Tetragonal CuRh2Pt from first principles

This crystal was modelled from RuRh2Pt (I-4m2) by replacing Ru by Cu.

How was it computed?
r2SCAN: meta-GGA DFT (our DFT code), gave the structure
PBEsol: plane-wave DFT (our DFT code), relaxed for itself

Computing times, on virtual CPUs of a shared AMD EPYC server
Method | k-points | One run
r2SCAN (our DFT code) | 13×13×13 | 86 s on 1 CPU
PBEsol (our DFT code) | 13×13×13 | 48 s on 1 CPU
TM (VASP) | 13×13×13 | not given
r2SCAN+SOC (our DFT code) | 13×13×13 | 78 s on 2 CPUs
HSE06 (our DFT code) | 11×11×11 | 44 s on 8 CPUs
HSEsol (our DFT code) | 11×11×11 | 64 s on 8 CPUs
One run is the wall time to compute the 4-atom cell from scratch, at fixed geometry with those k-points, plus any analysis of its bands, orbitals and charges, which differs between methods.

The plasma energy is the unscreened one, from the bands' slopes on the Fermi surface, which was sampled on a fine grid of its own, and not on the k-mesh. It is not the plasmon's energy, which is shifted by transitions between bands. Among metals that have been measured, Drude fits to optical data mostly come within 10% of such values for simple and noble metals. They are up to about 40% lower for transition metals and their compounds, and lower still for strongly correlated ones. The mean over directions is a root mean square, and can be far from the value in any one direction: here the values in the basal plane and along c differ by a factor of up to 1.7. Spin-orbit coupling can matter with Pt: in tests on metals with 5d elements, it lowered the plasma energy by 5% typically and 17% at most. The resistivity is only the part that phonons cause in a perfect, ordered crystal, by the Boltzmann equation with harmonic phonons and no thermal expansion. In tests, half of 74 compounds measured 1.1 to 2 times r2SCAN's value, or 1.2 to 2.1 times PBEsol's, in part from their defects. A quarter measured more, carbides often several times as much, and a few about a third less than was computed. Spin-orbit coupling is left out, and can matter with Pt: in tests with Ta, W, Re, Ir and Pt, leaving it out put the resistivity 4 to 36% low. The mean over directions is the inverse of the mean conductivity, and is near a polycrystal's value.

What does the calculation predict?
Property | r2SCAN | PBEsol
Formation energy (eV/atom) | −0.054 | −0.027
Volume per atom (Å³) | 13.62 | 13.40
Resistivity from phonons at 300 K (mean over directions), in μΩ cm | 8.33 | 8.28
Drude plasma energy (mean over directions), in eV | 4.95 | 4.94

It has no band gap in r2SCAN, and the states at the Fermi level are mainly Rh d. It has none in HSE06 or HSEsol either.

What is known of its stability?
At 0 K, r2SCAN finds no imaginary vibration in a supercell of 500 atoms.

Where are the atoms?
data_CuRh2Pt
_symmetry_space_group_name_H-M 'I-4m2'
_symmetry_Int_Tables_number 119
_cell_length_a 3.802
_cell_length_b 3.802
_cell_length_c 7.539
_cell_angle_alpha 90
_cell_angle_beta 90
_cell_angle_gamma 90
loop_
_atom_site_label
_atom_site_fract_x
_atom_site_fract_y
_atom_site_fract_z
Cu1 0 0 0
Rh1 0 0 0.5
Rh2 0.5 0 0.25
Pt1 0 0.5 0.25